Crystal record: Y4Sc2InGaN8 (Pm)

This crystal was built from Y2ScAlN4 (R3m; itself made from ScN by substitution) by replacing 50% of the Al by In in an ordered pattern, then replacing Al by Ga.

How was it computed?
The geometry is from PBE (VASP, 520 eV cutoff) under symmetry constraints. Single-point runs followed with the hybrid HSE06 (VASP). Values from the machine-learned potential PET-OMat-S follow a separate relaxation.

Computing times, on virtual CPUs of a shared server
Method | k-points | One run
PBE (VASP) | 8×5×3 | 3.9 min on 4 CPUs
r2SCAN (VASP) | 8×5×3 | 4.3 min on 8 CPUs
HSE06 (VASP) | 5×3×2 | 16 min on 16 CPUs
PET-OMat-S | n/a | under 1 s on 1 CPU
One run is the wall time to compute the 16-atom cell from scratch, at fixed geometry with those k-points, plus any analysis of its bands, orbitals and charges, which differs between methods.

The HSE06 k-mesh misses a band edge, which was reached by a step of 0.52 eV along the PBE bands.

Where are the atoms?
The crystal is monoclinic (Pm). Its primitive cell in POSCAR format:
Y4Sc2InGaN8
1.0
3.3617 0 0
0 -5.812 0.0094
0 1.9552 -10.7379
N In Ga Sc Y
8 1 1 2 4
Direct
0.5 0.8725 0.1228
0 0.3747 0.1216
0 0.1289 0.3896
0.5 0.6334 0.3888
0 0.8687 0.6242
0.5 0.3873 0.6226
0.5 0.1085 0.8612
0 0.6267 0.8582
0 0.2465 0.743
0.5 0.7476 0.7463
0.5 0.9992 0.5101
0 0.5086 0.5137
0 0.9949 0.9906
0.5 0.4965 0.9899
0 0.7526 0.2579
0.5 0.2534 0.2595

What does the calculation predict?
Method | Band gap (eV) | Formation energy (eV/atom) | Volume per atom (Å³) | Harmonic-mean electron mass (m_e)
PBE | 0.76 | −1.240 | 13.11 | 0.335
HSE06 | 1.75 | n/a | n/a | n/a
PET-OMat-S | n/a | −1.299 | 13.09 | n/a

In PBE the gap is indirect; the valence edge is mainly N p; the conduction edge is mainly Y d and Sc d.

What is known of its stability?
At 0 K, PET-OMat-S finds it unstable, with imaginary vibration at the zone centre (down to 49i cm⁻¹).